Trigonal Ta2Ti4C3 from first principles

Ta2Ti4C3 was built from Ta2Nb4C3 (P3m1; itself made from Nb2C by substitution) by replacing Nb by Ti.

The geometry is from r2SCAN (our DFT code, 500 eV cutoff) under symmetry constraints. Single-point runs followed with vdW-DF3-opt1 (Quantum ESPRESSO). Values from PBEsol (our DFT code) and the machine-learned potential SevenNet-0 follow a separate relaxation.

Computing times, on virtual CPUs of a shared AMD EPYC server
Method | k-points | One run
r2SCAN (our DFT code) | 13×13×2 | 48 s on 1 CPU
PBEsol (our DFT code) | 13×13×2 | 25 s on 1 CPU
vdW-DF3-opt1 (Quantum ESPRESSO) | 13×13×2 | not given
r2SCAN-L (VASP) | 13×13×2 | not given
r2SCAN+SOC (our DFT code) | 13×13×2 | 1.7 min on 1 CPU
SevenNet-0 | n/a | under 1 s on 1 CPU
One run is the wall time to compute the 9-atom cell from scratch, at fixed geometry with those k-points, plus any analysis of its bands, orbitals and charges, which differs between methods.

The formation energy's elemental references include diamond-cubic C. The density of states is a broadened average over interpolated bands, and can be 20% or more from the value at the Fermi level itself.

Property | r2SCAN | PBEsol | SevenNet-0 | vdW-DF3-opt1
Formation energy (eV/atom) | −0.726 | −0.651 | −0.722 | n/a
Volume per atom (Å³) | 13.36 | 13.07 | 13.42 | n/a
Bulk modulus (GPa) | n/a | n/a | 164 | n/a
Density of states at E_F (states/eV per atom) | 0.89 | 0.96 | n/a | 0.98
Highest phonon at Γ (cm⁻¹) | n/a | 656 | 592 | n/a

It has no band gap in r2SCAN, and the states at the Fermi level are mainly Ti d and Ta d.

At 0 K, PBEsol finds it unstable, with imaginary vibration at the zone centre (down to 84i cm⁻¹).

Trigonal, P3m1 (No. 156), with a = 3.068 Å, c = 14.746 Å
C 1b (1/3, 2/3, 0.9998), 1b (1/3, 2/3, 0.3345), 1b (1/3, 2/3, 0.6685)
Ti 1c (2/3, 1/3, 0.0816), 1c (2/3, 1/3, 0.4154), 1a (0, 0, 0.9219), 1c (2/3, 1/3, 0.7474)
Ta 1a (0, 0, 0.2486), 1a (0, 0, 0.5824)